Monoclinic Pb2Cd2BeS5 from first principles

Pb2Cd2BeS5 was derived from Pb2Cd2ZnS5 (C2/m; itself made from CdS by substitution) by replacing Zn by Be.

Method
PBE: plane-wave DFT (VASP), gave the structure
HSE06@PBE: hybrid DFT (GPAW), at the PBE geometry
PET-OMat-S: machine-learned potential, relaxed for itself

Computing times, on virtual CPUs of a shared server
Method | k-points | One run
PBE (VASP) | 6×6×6 | not given
HSE06@PBE (GPAW) | 3×3×3 | 5.6 min on 4 CPUs
PET-OMat-S | n/a | under 1 s on 1 CPU
One run is the wall time to compute the 10-atom cell from scratch, at fixed geometry with those k-points, plus any analysis of its bands, orbitals and charges, which differs between methods.

A machine-learned potential finds that this structure, once disturbed, distorts and gains at least 76 meV per atom. Spin-orbit coupling is left out of the properties listed below, though the crystal holds Pb. The formation energy's elemental references include the S8 molecule.

Structure
The crystal is monoclinic (C2/m). Its primitive cell in extended XYZ format, in Å:
10
Lattice="-4.0594 0 0 2.0297 -6.6124 -0.108 2.0297 -1.2098 8.6089" pbc="T T T"
S 0 -6.084 3.146
S 0 0 0
S 0 -1.738 5.355
S -2.03 -3.058 2.468
S 2.03 -4.764 6.033
Be 2.03 -3.911 4.25
Cd 0 -6.753 5.807
Cd 0 -1.07 2.694
Pb 0 -3.102 7.591
Pb 0 -4.72 0.91

Cd has 6 S at 2.64 to 2.90 Å; Pb has 5 S at 2.62 to 3.05 Å.

Properties
Property | Method and value
Band gap (eV) | PBE gives 1.41, HSE06@PBE gives 2.07
Formation energy (eV/atom) | PBE gives −0.468, PET-OMat-S gives −0.479
Volume per atom (Å³) | PBE gives 23.16, PET-OMat-S gives 23.38
Harmonic-mean electron mass (m_e) | PBE gives 0.320

In PBE the gap is indirect; the valence edge is mainly S p.

Stability
At 0 K, PET-OMat-S finds it unstable, with imaginary vibration at the zone centre (down to 138i cm⁻¹).